Relaxed structures: Pb8S5SeTe2

One point defect at a time was put into Pb8S5SeTe2: Pb vacancy (next to 3 S, 2 Se and 1 Te); Se-on-Pb antisite (next to 4 S and 2 Te). The perfect cell has 32 atoms. Its lattice was held, and the atoms relaxed.

Pb8S5SeTe2 (P2/m), relaxed in r2SCAN+rVV10:
{"group": "P2/m", "cell": {"a": 7.485, "b": 4.32, "c": 14.305, "beta": 100.0}, "sites": [["Pb", "2m", 0.1271, 0, 0.3641], ["Pb", "2m", 0.3653, 0, 0.1329], ["Pb", "2n", 0.1124, 0.5, 0.8725], ["Pb", "2n", 0.3835, 0.5, 0.6338], ["S", "1a", 0, 0, 0], ["S", "2m", 0.2506, 0, 0.7536], ["S", "2n", 0.2496, 0.5, 0.2495], ["Se", "1g", 0.5, 0, 0.5], ["Te", "1e", 0.5, 0.5, 0], ["Te", "1f", 0, 0.5, 0.5]]}

A neutral Pb vacancy (next to 3 S, 2 Se and 1 Te) in Pb8S5SeTe2 (P2/m), 32-atom cell, relaxed in r2SCAN:
31
Lattice="-7.5264 4.3461 -0.0043 7.5264 4.3461 0.0043 2.5006 -4.3461 -14.1747" pbc="T T T"
S 2.628 0.135 -14.08
S 2.628 4.211 -14.08
Pb -2.697 -0.021 -12.382
Pb 4.829 0.021 -12.377
Pb 1.355 2.173 -12.31
Pb 1.29 -2.173 -12.246
S 0.218 -0.051 -10.669
S -3.738 2.173 -10.652
S 0.218 4.397 -10.669
S 3.812 2.173 -10.627
Pb 2.517 -0.024 -9.017
Pb 2.517 4.37 -9.017
Pb -1.398 2.173 -8.852
Pb 6.348 2.173 -8.806
Se -2.404 -0.029 -7.166
Se -2.404 4.375 -7.166
Te 1.268 2.173 -7.104
Te -6.072 2.173 -6.968
Pb -0.184 -0.001 -5.268
Pb -0.184 4.347 -5.268
Pb 3.657 2.173 -5.102
S -1.199 2.173 -3.587
S 6.255 2.173 -3.548
S 2.459 0.193 -3.441
S 2.459 4.153 -3.441
Pb -2.67 4.319 -2.105
Pb 4.856 4.373 -2.1
Pb 1.127 2.173 -1.856
Pb 1.047 6.519 -1.677
Te -3.704 2.173 -0.033
Te -3.678 6.519 -0.004

A neutral Pb vacancy (next to 3 S, 2 Se and 1 Te) in Pb8S5SeTe2 (P2/m), 32-atom cell, relaxed in PBEsol:
31
Lattice="-7.4282 4.2912 -0.0035 7.4282 4.2912 0.0035 2.4695 -4.2912 -14.0041" pbc="T T T"
S 2.545 0.092 -13.92
S 2.545 4.199 -13.92
Pb -2.626 -0.011 -12.206
Pb 4.802 0.011 -12.202
Pb 1.344 2.146 -12.172
Pb 1.289 -2.146 -12.142
S 0.136 -0.014 -10.551
S 0.136 4.306 -10.551
S -3.691 2.146 -10.523
S 3.776 2.146 -10.488
Pb 2.507 -0.016 -8.906
Pb 2.507 4.308 -8.906
Pb -1.343 2.146 -8.8
Pb 6.277 2.146 -8.71
Se -2.408 -0.046 -7.077
Se 5.02 0.046 -7.074
Te 1.248 2.146 -7.015
Te -5.968 2.146 -6.873
Pb -0.14 -0.002 -5.18
Pb -0.14 4.293 -5.18
Pb 3.651 2.146 -5.075
S -1.19 2.146 -3.523
S 6.179 2.146 -3.502
S 2.39 0.156 -3.396
S 2.39 4.135 -3.396
Pb -2.597 4.26 -2.06
Pb 4.831 4.322 -2.056
Pb 1.103 2.146 -1.802
Pb 1.062 6.437 -1.713
Te -3.672 2.146 -0.026
Te -3.635 6.437 -0.003

A neutral Pb vacancy (next to 3 S, 2 Se and 1 Te) in Pb8S5SeTe2 (P2/m), 32-atom cell, relaxed in r2SCAN+rVV10:
31
Lattice="-7.4849 4.3204 -0.0026 7.4849 4.3204 0.0026 2.49 -4.3204 -14.0869" pbc="T T T"
S 2.596 0.113 -14
S 2.596 4.207 -14
Pb -2.666 -0.017 -12.292
Pb 4.819 0.017 -12.289
Pb 1.293 -2.16 -12.197
Pb 1.352 2.16 -12.239
S 0.183 -0.035 -10.605
S -3.717 2.16 -10.583
S 0.183 4.355 -10.605
S 3.802 2.16 -10.544
Pb 2.512 -0.023 -8.955
Pb 2.512 4.344 -8.955
Pb -1.373 2.16 -8.823
Pb 6.32 2.16 -8.75
Se -2.409 -0.031 -7.111
Se 5.076 0.031 -7.108
Te 1.26 2.16 -7.057
Te -6.009 2.16 -6.898
Pb -0.165 -0.003 -5.227
Pb -0.165 4.323 -5.227
Pb 3.66 2.16 -5.094
S -1.211 2.16 -3.564
S 6.228 2.16 -3.524
S 2.434 0.165 -3.426
S 2.434 4.155 -3.426
Pb -2.639 4.288 -2.086
Pb 4.846 4.353 -2.083
Pb 1.115 2.16 -1.836
Pb 1.06 6.481 -1.707
Te -3.69 2.16 -0.027
Te -3.663 6.481 -0.001

A neutral Se-on-Pb antisite (next to 4 S and 2 Te) in Pb8S5SeTe2 (P2/m), 32-atom cell, relaxed in r2SCAN:
32
Lattice="-7.5264 4.3461 -0.0043 7.5264 4.3461 0.0043 2.5006 -4.3461 -14.1747" pbc="T T T"
S -4.591 0 -14.065
Pb 1.341 -2.166 -12.308
Pb 1.341 2.166 -12.308
Pb -2.577 0 -12.23
Pb 5.053 0 -12.164
S 0.25 0 -10.828
S 7.515 0 -10.772
S -3.669 2.1 -10.783
S 3.857 2.246 -10.779
Pb 2.517 0 -9
Pb -1.359 2.203 -8.851
Pb 2.585 4.346 -8.887
Pb 6.168 2.143 -8.846
Se 5.005 0 -7.262
Te 1.272 -2.14 -7.147
Te 1.272 2.14 -7.147
Se 4.983 4.346 -7.145
Pb -0.151 4.346 -5.167
Pb -0.085 0 -5.026
Pb -3.87 2.082 -5.007
Pb 3.656 2.264 -5.003
S 2.233 4.346 -3.732
S 2.422 0 -3.586
S -1.275 2.17 -3.567
S 6.251 2.177 -3.562
Pb -2.249 4.346 -1.928
Pb 1.048 2.116 -1.73
Pb 1.048 6.576 -1.73
Se 4.874 4.346 -1.497
Te 3.868 2.339 -0.208
Te 3.868 6.353 -0.208
S -0.04 4.346 -0.139

A neutral Se-on-Pb antisite (next to 4 S and 2 Te) in Pb8S5SeTe2 (P2/m), 32-atom cell, relaxed in PBEsol:
32
Lattice="-7.4282 4.2912 -0.0035 7.4282 4.2912 0.0035 2.4695 -4.2912 -14.0041" pbc="T T T"
S -4.65 0 -13.827
Pb 1.314 -2.163 -12.164
Pb -2.509 0 -12.158
Pb 1.314 2.163 -12.164
Pb 4.918 0 -12.13
S 0.157 0 -10.592
S 7.433 0 -10.6
S -3.626 2.083 -10.624
S 3.803 2.208 -10.621
Pb 2.473 0 -8.882
Pb 2.537 4.291 -8.872
Pb 6.091 2.122 -8.782
Pb -1.337 2.169 -8.786
Se 4.891 0 -7.099
Se -2.486 0 -7.027
Te 1.235 2.175 -7.01
Te 1.235 6.407 -7.01
Pb -0.181 4.291 -5.062
Pb -0.067 0 -5.039
Pb -3.797 2.055 -4.964
Pb 3.631 2.236 -4.961
S 2.15 4.291 -3.614
S -4.953 4.291 -3.481
S -1.304 1.978 -3.428
S 6.124 2.314 -3.424
Pb -2.321 4.291 -1.901
Se 5.023 4.291 -1.846
Pb 1.057 2.111 -1.69
Pb 1.057 6.472 -1.69
Te 3.907 2.382 -0.285
Te 3.907 6.201 -0.285
S 0.016 4.291 -0.044

A neutral Se-on-Pb antisite (next to 4 S and 2 Te) in Pb8S5SeTe2 (P2/m), 32-atom cell, relaxed in r2SCAN+rVV10:
32
Lattice="-7.4849 4.3204 -0.0026 7.4849 4.3204 0.0026 2.49 -4.3204 -14.0869" pbc="T T T"
S -4.602 0 -13.955
Pb 1.341 -2.163 -12.24
Pb -2.543 0 -12.178
Pb 1.341 2.163 -12.24
Pb 4.994 0 -12.12
S 0.217 0 -10.729
S 7.48 0 -10.687
S -3.64 2.083 -10.709
S 3.844 2.238 -10.706
Pb 2.51 0 -8.947
Pb 2.563 4.32 -8.858
Pb 6.147 2.134 -8.811
Pb -1.338 2.186 -8.814
Se 4.963 0 -7.193
Te 1.267 -2.136 -7.091
Te 1.267 2.136 -7.091
Se 4.967 4.32 -7.084
Pb -0.158 4.32 -5.132
Pb -0.089 0 -5.016
Pb -3.834 2.069 -4.985
Pb 3.651 2.251 -4.982
S 2.203 4.32 -3.68
S 2.44 0 -3.537
S -1.275 2.13 -3.528
S 6.21 2.191 -3.525
Pb -2.271 4.32 -1.925
Pb 1.044 2.111 -1.727
Pb 1.044 6.529 -1.727
Se 4.876 4.32 -1.548
Te 3.862 2.331 -0.215
Te 3.862 6.31 -0.215
S -0.024 4.32 -0.101
